Relaxed structures: HfZrGe2O8

One point defect at a time was put into HfZrGe2O8: O vacancy (site 2 of 2); Hf-on-Ge antisite (site 1 of 2). The perfect cell has 24 atoms. Its lattice was held, and the atoms relaxed.

A neutral Hf-on-Ge antisite (site 1 of 2) in HfZrGe2O8 (C2), 24-atom cell, relaxed in r2SCAN (VASP):
24
Lattice="-2.4314 2.4314 5.2672 2.4314 -2.4314 5.2672 4.8628 4.8628 0" pbc="T T T"
Hf 0 0 0.013
O 1.187 1.466 1.707
O 3.676 3.397 1.707
Ge -0.006 2.389 2.64
Ge 4.869 2.474 2.64
O 3.974 1.217 3.47
O 0.889 3.646 3.47
O -0.952 1.219 3.586
O 5.815 3.644 3.586
O 1.572 1.136 4.375
O 3.291 3.726 4.375
Ge 2.431 2.431 5.247
Zr 0 0 5.318
O 3.738 1.579 6.123
O 1.124 3.284 6.123
O -0.998 1.526 6.243
O 5.861 3.337 6.243
O 1.199 0.873 7.042
O 3.664 3.99 7.042
Hf 0.06 2.428 7.895
Hf 4.803 2.435 7.895
O 0.906 1.445 9.59
O 3.957 3.418 9.59
Zr 2.431 2.431 10.49

A neutral Hf-on-Ge antisite (site 1 of 2) in HfZrGe2O8 (C2), 24-atom cell, relaxed in PBEsol (VASP) (doubtful: it relaxed to a cell whose proportions differ from the given one's by over 8%):
24
Lattice="-2.4278 2.4278 5.2431 2.4278 -2.4278 5.2431 4.8555 4.8555 0" pbc="T T T"
Hf 0 0 0.013
O 1.184 1.456 1.686
O 3.672 3.399 1.686
Ge -0.007 2.384 2.627
Ge 4.863 2.472 2.627
O 3.963 1.219 3.469
O 0.893 3.637 3.469
O -0.96 1.219 3.584
O 5.815 3.637 3.584
O 1.562 1.131 4.345
O 3.294 3.724 4.345
Ge 2.428 2.428 5.222
Zr 0 0 5.295
O 3.736 1.57 6.104
O 1.119 3.286 6.104
O -1.001 1.515 6.227
O 5.856 3.34 6.227
O 1.2 0.88 6.995
O 3.656 3.975 6.995
Hf 0.058 2.426 7.86
Hf 4.798 2.429 7.86
O 0.911 1.441 9.536
O 3.944 3.415 9.536
Zr 2.428 2.428 10.441
